Crystal record: SrCa2Mn2O6 (I4/mmm)

The starting structure is that of Sr3Fe2O6 (I4/mmm), with Fe replaced by Mn, and the Sr on one of its sites replaced by Ca.

Method
VASP relaxed the atoms and the lattice in PBE+U, with PBE PAW potentials (O, Ca_pv, Mn_pv, Sr_sv), a 520 eV cutoff, Gaussian smearing of 0.05 eV, U = 3.9 eV on Mn d and 4×4×4 k-points along the computed cell's own vectors. r2SCAN was run once at that geometry, with no U, from the same starting spins. The spins are collinear and spin–orbit coupling is left out, so no moment has an orbital part. An atom's moment is the part within a sphere round it, so the atoms' moments needn't add up to the cell's. In a test, such moments on V to Ni lay typically 0.2 to 0.4 μB from measured ordered moments. In a test, a search of spin orders like the one below ended with antiparallel spins for three in four known antiferromagnets, and with parallel ones for seven in eight ferromagnets.

Computing times, on virtual CPUs of a shared Intel Xeon server
Method | k-points | Work | Runs | Total CPU time
PBE+U (VASP) | 4×4×4 | 1 cell of 22 atoms, relaxed | 8 | 3.6 h
r2SCAN (VASP) | 4×4×4 | 1 cell of 22 atoms, fixed geometry | 1 | 56 min
A total includes any relaxation, mostly from another method's geometry, and further runs for band edges, spin states, other properties or references, whose cells and meshes can differ.

A machine-learned potential finds that the relaxed structure, once disturbed, distorts and gains about 6 meV per atom or more. The PBE+U formation energy is against the pure elements, each relaxed by the same method but with no U on Mn. It includes the fitted corrections of Wang et al. (2021) that the Materials Project uses: −0.687 eV for each O and −1.668 eV for each Mn. In a test on known compounds, such values lay typically 0.05 eV per atom from measured enthalpies, and over 0.18 in one case of ten. It doesn't show whether the crystal is stable against other compounds.

Results
Net spin moment of the 22-atom cell: PBE+U gives 0.00 μB, r2SCAN gives 0.00 μB
Formation energy: PBE+U gives −2.650 eV/atom
Volume: PBE+U gives 13.20 Å³ per atom

In PBE+U the state given has antiparallel spins that cancel, and a gap at the computed k-points. Its spins started with sizes of 5 μB on Mn. The cell was doubled to hold this order. The crystal was first relaxed from a start with parallel spins, and two other patterns of signs were then tried at that geometry. The lower lay 8 meV per atom of Mn below the first state, so it was relaxed in its turn and is the one given. The first had parallel spins, with a net moment of 16.00 μB for this cell. So small a difference leaves the true order open. The relaxation kept the symmetry of the atoms and their starting spins. Any distortions of under 0.02 Å were then averaged out.

Structure
The crystal is tetragonal (I4/mmm). Its 22-atom cell in JSON:
{"lattice_angstrom": [[3.809, 3.809, 0.0], [-3.809, 3.809, 0.0], [1.9045, -1.9045, 10.0112]], "species": ["O", "O", "O", "O", "O", "O", "O", "O", "O", "O", "O", "O", "Ca", "Ca", "Ca", "Ca", "Mn", "Mn", "Mn", "Mn", "Sr", "Sr"], "fractional": [[0.5, 0.2984, 0.5969], [0.5, 0.7016, 0.4031], [0.75, 0.6633, 0.8266], [0.25, 0.6633, 0.8266], [0.25, 0.3367, 0.1734], [0.75, 0.3367, 0.1734], [0.0, 0.7984, 0.5969], [0.0, 0.2016, 0.4031], [0.25, 0.1633, 0.8266], [0.75, 0.1633, 0.8266], [0.75, 0.8367, 0.1734], [0.25, 0.8367, 0.1734], [0.5, 0.1878, 0.3756], [0.5, 0.8122, 0.6244], [0.0, 0.6878, 0.3756], [0.0, 0.3122, 0.6244], [0.5, 0.3987, 0.7974], [0.5, 0.6013, 0.2026], [0.0, 0.8987, 0.7974], [0.0, 0.1013, 0.2026], [0.5, 0.0, 0.0], [0.0, 0.5, 0.0]]}

Spin moments in μB, in the same order of atoms:
PBE+U: 0.10 −0.10 0.00 0.00 0.00 0.00 −0.10 0.10 0.00 0.00 0.00 0.00 0.02 −0.02 −0.02 0.02 3.61 −3.61 −3.61 3.61 0.00 0.00
r2SCAN: 0.14 −0.14 0.00 0.00 0.00 0.00 −0.14 0.14 0.00 0.00 0.00 0.00 0.02 −0.02 −0.02 0.02 3.41 −3.41 −3.41 3.41 0.00 0.00